Mo2W3N5 (P-6m2)

Mo2W3N5 was modelled from V2W3N5 (P-6m2; itself made from WN by substitution) by replacing V by Mo.

The geometry is from PBE (VASP, 520 eV cutoff) under symmetry constraints. Values from the machine-learned potential PET-OMat-S and rSCAN (VASP) follow a separate relaxation.

Computing times, on virtual CPUs of a shared server
Method | k-points | One run
PBE (VASP) | 13×13×2 | 3 min on 1 CPU
rSCAN (VASP) | 13×13×2 | 4 min on 4 CPUs
PET-OMat-S | n/a | under 1 s on 1 CPU
One run is the wall time to compute the 10-atom cell from scratch, at fixed geometry with those k-points, plus any analysis of its bands, orbitals and charges, which differs between methods.

The density of states is a broadened average over interpolated bands, and can be 20% or more from the value at the Fermi level itself.

Method | Formation energy (eV/atom) | Volume per atom (Å³) | Bulk modulus (GPa) | Density of states at E_F (states/eV per atom)
PBE | −0.188 | 10.32 | n/a | 0.58
PET-OMat-S | −0.293 | 10.30 | 352 | n/a
rSCAN | −0.329 | 10.11 | n/a | 0.55

It has no band gap in PBE, and the states at the Fermi level are mainly W d and Mo d.

At 0 K, PET-OMat-S finds no imaginary vibration in a supercell of 40 atoms.

The crystal is hexagonal, P-6m2 (No. 187), with a = 2.870 Å, c = 14.464 Å. Its sites are N 1e (2/3, 1/3, 0), 2i (2/3, 1/3, 0.2027), 2i (2/3, 1/3, 0.3991); Mo 2g (0, 0, 0.0984); W 2g (0, 0, 0.2986), 1b (0, 0, 1/2).